Relaxed structures: Cd2Zn5S7

One point defect at a time was put into Cd2Zn5S7: Zn vacancy (site 1 of 5); Cd vacancy (site 1 of 2); H interstitial. The perfect cell has 42 atoms. Its lattice was held, and the atoms relaxed.

A neutral Zn vacancy (site 1 of 5) in Cd2Zn5S7 (R3m), 42-atom cell, relaxed in r2SCAN:
41
Lattice="5.8372 -3.3701 0 5.8372 3.3701 0 -1.9457 1.1234 22.5618" pbc="T T T"
Cd 5.837 -3.356 0.042
Cd 3.879 -0.007 0.042
Cd 7.795 -0.007 0.043
S 3.84 -0.03 2.507
S 7.834 -0.03 2.507
S 0 0.059 2.507
Zn 3.892 -2.247 3.22
Zn 1.946 1.123 3.22
S 5.837 1.123 5.308
S 3.892 -2.247 5.57
S 1.946 1.123 5.57
Cd 5.837 -1.001 6.563
Cd 3.998 2.185 6.563
Cd 7.677 2.185 6.563
S 5.837 -1.117 9.112
S 3.897 2.244 9.112
S 7.777 2.244 9.112
Zn 3.891 -2.247 9.853
Zn 1.946 1.123 9.853
Zn 5.837 1.123 9.881
S 3.891 -2.247 12.203
S 1.946 1.123 12.203
S 5.837 1.124 12.221
Zn 1.949 -1.121 12.956
Zn 5.837 -1.127 12.956
Zn 3.888 2.249 12.957
S 1.947 -1.123 15.303
S 5.837 -1.124 15.303
S 3.89 2.247 15.304
Zn 3.891 -2.246 16.048
Zn 1.945 1.123 16.048
Zn 5.838 1.123 16.045
S 3.892 -2.245 18.388
S 1.945 1.123 18.388
S 5.839 1.123 18.386
Zn 3.892 0.001 19.138
Zn 7.784 0 19.138
Zn 5.836 3.369 19.138
S 3.892 0.016 21.463
S 7.796 -0.007 21.464
S 5.824 3.362 21.463

A neutral Zn vacancy (site 1 of 5) in Cd2Zn5S7 (R3m), 42-atom cell, relaxed in PBEsol:
41
Lattice="5.7973 -3.347 0 5.7973 3.347 0 -1.9324 1.1157 22.3904" pbc="T T T"
Cd 5.797 -3.331 0.062
Cd 3.851 -0.008 0.062
Cd 7.743 -0.008 0.063
S 0 0.025 2.509
S 3.843 -0.013 2.509
S 7.751 -0.012 2.51
Zn 3.865 -2.231 3.188
Zn 1.933 1.115 3.188
S 5.797 1.116 5.211
S 3.865 -2.231 5.528
S 1.932 1.116 5.528
Cd 5.797 -0.979 6.497
Cd 3.983 2.163 6.496
Cd 7.612 2.163 6.497
S 5.797 -1.106 9.024
S 3.873 2.227 9.023
S 7.721 2.227 9.024
Zn 3.864 -2.231 9.758
Zn 1.932 1.116 9.758
Zn 5.797 1.116 9.795
S 3.865 -2.231 12.099
S 1.932 1.116 12.099
S 5.797 1.116 12.122
Zn 1.937 -1.113 12.851
Zn 5.797 -1.121 12.851
Zn 3.86 2.234 12.852
S 1.934 -1.115 15.187
S 5.797 -1.117 15.187
S 3.863 2.232 15.188
Zn 3.865 -2.231 15.93
Zn 1.932 1.115 15.93
Zn 5.798 1.115 15.926
S 3.865 -2.23 18.259
S 1.932 1.115 18.259
S 5.799 1.115 18.256
Zn 3.866 0.001 19.007
Zn 7.73 0 19.007
Zn 5.797 3.346 19.007
S 3.865 0.016 21.321
S 7.743 -0.008 21.321
S 5.784 3.339 21.321

A neutral Cd vacancy (site 1 of 2) in Cd2Zn5S7 (R3m), 42-atom cell, spin-polarized, relaxed in r2SCAN:
41
Lattice="5.8372 -3.3701 0 5.8372 3.3701 0 -1.9457 1.1234 22.5618" pbc="T T T"
S 0.001 0 2.414
S 3.892 -0.001 2.414
S 7.784 -0.001 2.393
Zn 5.879 1.099 3.108
Zn 9.689 1.099 3.11
Zn 1.947 1.17 3.11
S 3.899 -2.244 5.488
S 1.947 1.116 5.488
S 5.832 1.126 5.486
Cd 5.846 -1.119 6.564
Cd 7.783 2.237 6.564
Cd 3.886 2.25 6.564
S 5.837 -1.122 9.112
S 3.892 2.246 9.112
S 7.782 2.246 9.112
Zn 3.891 -2.247 9.877
Zn 1.945 1.124 9.877
Zn 5.837 1.124 9.884
S 3.891 -2.247 12.222
S 1.946 1.123 12.222
S 5.837 1.123 12.231
Zn 1.95 -1.121 12.991
Zn 5.837 -1.128 12.991
Zn 3.887 2.249 12.992
S 1.953 -1.118 15.335
S 5.836 -1.132 15.335
S 3.883 2.252 15.335
Zn 3.891 -2.246 16.118
Zn 1.945 1.124 16.118
Zn 5.837 1.124 16.067
S 5.836 1.124 18.385
S 3.891 -2.246 18.461
S 1.945 1.124 18.461
Zn 3.913 0.014 19.239
Zn 7.759 0.014 19.239
Zn 5.836 3.344 19.239
S 4.101 0.121 21.532
S 7.574 0.121 21.533
S 5.837 3.128 21.532
Cd 3.892 -2.246 22.395
Cd 1.945 1.123 22.395

A neutral Cd vacancy (site 1 of 2) in Cd2Zn5S7 (R3m), 42-atom cell, spin-polarized, relaxed in PBEsol:
41
Lattice="5.7973 -3.347 0 5.7973 3.347 0 -1.9324 1.1157 22.3904" pbc="T T T"
S 7.73 0 2.328
S 0.001 0 2.388
S 3.865 0 2.388
Zn 5.846 1.087 3.073
Zn 9.614 1.087 3.075
Zn 1.933 1.172 3.075
S 3.87 -2.229 5.439
S 1.933 1.11 5.439
S 5.793 1.118 5.437
Cd 5.804 -1.112 6.506
Cd 3.86 2.234 6.506
Cd 7.73 2.224 6.506
S 5.797 -1.114 9.033
S 3.866 2.231 9.033
S 7.728 2.231 9.033
Zn 3.864 -2.231 9.792
Zn 1.932 1.116 9.792
Zn 5.797 1.116 9.799
S 3.865 -2.231 12.127
S 1.932 1.116 12.127
S 5.797 1.116 12.136
Zn 1.936 -1.113 12.893
Zn 5.797 -1.12 12.893
Zn 3.86 2.234 12.893
S 1.94 -1.111 15.225
S 5.797 -1.125 15.225
S 3.856 2.236 15.225
Zn 5.797 1.116 15.95
Zn 3.864 -2.231 16.007
Zn 1.932 1.116 16.007
S 3.865 -2.231 18.338
S 1.932 1.116 18.338
S 5.797 1.116 18.257
Zn 3.888 0.014 19.112
Zn 7.706 0.014 19.112
Zn 5.797 3.32 19.112
S 4.099 0.135 21.394
S 7.496 0.135 21.394
S 5.797 3.077 21.394
Cd 3.865 -2.231 22.216
Cd 1.932 1.115 22.216

A neutral H interstitial in Cd2Zn5S7 (R3m), 42-atom cell, spin-polarized, relaxed in r2SCAN:
43
Lattice="5.8372 -3.3701 0 5.8372 3.3701 0 -1.9457 1.1234 22.5618" pbc="T T T"
S 3.88 -0.023 2.421
S 0.014 0.007 2.48
S 7.81 -0.017 2.479
Zn 5.86 1.12 3.058
Zn 1.959 1.115 3.246
Zn 9.742 1.113 3.246
H 4.318 0.225 4.93
S 5.449 0.881 5.399
S 1.916 1.044 5.569
S 9.659 1.11 5.569
Cd 5.832 -1.287 6.732
Cd 7.602 2.125 6.706
Cd 3.764 2.297 6.731
S 5.938 -1.087 9.22
S 3.99 2.287 9.22
S 2.07 -1.072 9.27
Zn 3.991 -2.205 9.987
Zn 2.049 1.159 9.986
Zn 5.958 1.174 9.951
S 3.977 -2.225 12.311
S 5.911 1.147 12.286
S 2.023 1.159 12.309
Zn 2.02 -1.099 13.02
Zn 5.915 -1.092 13.039
Zn 3.973 2.269 13.039
S 2.007 -1.105 15.354
S 5.9 -1.104 15.365
S 3.955 2.263 15.366
Zn 3.95 -2.228 16.081
Zn 2.007 1.139 16.088
Zn 5.901 1.141 16.085
S 3.937 -2.236 18.406
S 1.992 1.132 18.415
S 5.885 1.132 18.409
Zn 0.041 0.007 19.125
Zn 3.94 0.008 19.131
Zn 7.83 0.012 19.131
S 5.844 3.357 21.444
S 3.929 0.002 21.452
S 7.819 0.006 21.452
Cd -1.916 1.134 22.513
Cd 1.957 1.113 22.46
Cd 5.876 1.118 22.512

A neutral H interstitial in Cd2Zn5S7 (R3m), 42-atom cell, spin-polarized, relaxed in PBEsol:
43
Lattice="5.7973 -3.347 0 5.7973 3.347 0 -1.9324 1.1157 22.3904" pbc="T T T"
S 3.879 -0.007 2.418
S 0.035 0.021 2.461
S 7.778 -0.003 2.46
Zn 5.844 1.127 3.049
Zn 3.899 -2.229 3.215
Zn 1.966 1.122 3.215
H 4.278 0.221 4.922
S 5.446 0.895 5.375
S 1.934 1.042 5.526
S 9.611 1.129 5.527
Cd 7.57 2.125 6.638
Cd 5.821 -1.269 6.674
Cd 3.761 2.304 6.674
S 5.874 -1.093 9.145
S 3.941 2.257 9.145
S 2.022 -1.084 9.171
Zn 3.938 -2.204 9.895
Zn 2.01 1.136 9.894
Zn 5.889 1.149 9.87
S 3.931 -2.218 12.208
S 1.994 1.138 12.207
S 5.855 1.13 12.19
Zn 1.991 -1.1 12.918
Zn 5.859 -1.096 12.932
Zn 3.929 2.245 12.933
S 1.985 -1.103 15.237
S 5.851 -1.103 15.247
S 3.919 2.242 15.248
Zn 3.916 -2.218 15.959
Zn 1.986 1.125 15.965
Zn 5.852 1.128 15.963
S 3.908 -2.222 18.271
S 1.977 1.123 18.279
S 5.843 1.122 18.274
Zn 0.04 0.006 18.985
Zn 3.911 0.006 18.99
Zn 7.775 0.009 18.99
S 0.016 -0.008 21.292
S 3.905 0.005 21.299
S 7.771 0.006 21.299
Cd -1.898 1.128 22.346
Cd 1.951 1.109 22.308
Cd 5.84 1.113 22.344
